Trigonal Au2InSn4 from first principles

This crystal was modelled from Au2AgSn4 (C2/m) by replacing Ag by In.

Method
Our DFT code relaxed the cell in r2SCAN, with our DFT code's soft PAW datasets, plane waves to 500 eV, Gaussian smearing of 0.1 eV. A copy was also relaxed with the hybrid HSE06 (our DFT code) and PBEsol (our DFT code).

Computing times, on virtual CPUs of a shared AMD EPYC server
Method | k-points | One run
r2SCAN (our DFT code) | 9×9×9 | 97 s on 1 CPU
PBEsol (our DFT code) | 9×9×9 | 65 s on 1 CPU
MS-PBEl (VASP) | 9×9×9 | not given
r2SCAN+SOC (our DFT code) | 9×9×9 | 95 s on 2 CPUs
HSE06 (our DFT code) | 7×7×7 | 41 s on 8 CPUs
HSE03+SOC (our DFT code) | 7×7×7 | 3.3 min on 16 CPUs
One run is the wall time to compute the 7-atom cell from scratch, at fixed geometry with those k-points, plus any analysis of its bands, orbitals and charges, which differs between methods.

A machine-learned potential finds that this structure, once disturbed, distorts and gains at least 27 meV per atom. HSE06 tends to make a metal's bands too wide and its moments too large, so a GGA is often nearer to measurement. The density of states is a broadened average over interpolated bands, and can be 20% or more from the value at the Fermi level itself. The k-mesh alone can make changes of about 3% in the density of states, so its trend here is hardly resolved.

Properties
Formation energy (eV/atom): r2SCAN gives −0.037, HSE06 gives −0.039, PBEsol gives −0.121
Volume per atom (Å³): r2SCAN gives 25.68, HSE06 gives 25.75, PBEsol gives 25.17
Bulk modulus (GPa): r2SCAN gives 64, HSE06 gives 62, PBEsol gives 67
Density of states at E_F (states/eV per atom): r2SCAN gives 0.40, HSE06 gives 0.37, PBEsol gives 0.42
Shear modulus (GPa): r2SCAN gives 12, PBEsol gives 13

It has no band gap in r2SCAN. It has none in HSE06 or HSE03+SOC either. With 12×12×12 k-points in place of 9×9×9, r2SCAN gives a density of states at E_F of 0.36 states/eV per atom.

Stability
At 0 K, PBEsol finds no imaginary vibration at the zone centre.

Structure
data_Au2InSn4
_symmetry_space_group_name_H-M 'R-3m'
_symmetry_Int_Tables_number 166
_cell_length_a 4.666
_cell_length_b 4.666
_cell_length_c 28.599
_cell_angle_alpha 90
_cell_angle_beta 90
_cell_angle_gamma 120
loop_
_atom_site_label
_atom_site_fract_x
_atom_site_fract_y
_atom_site_fract_z
In1 0 0 0
Sn1 0 0 0.2026
Sn2 0 0 0.3897
Au1 0 0 0.1007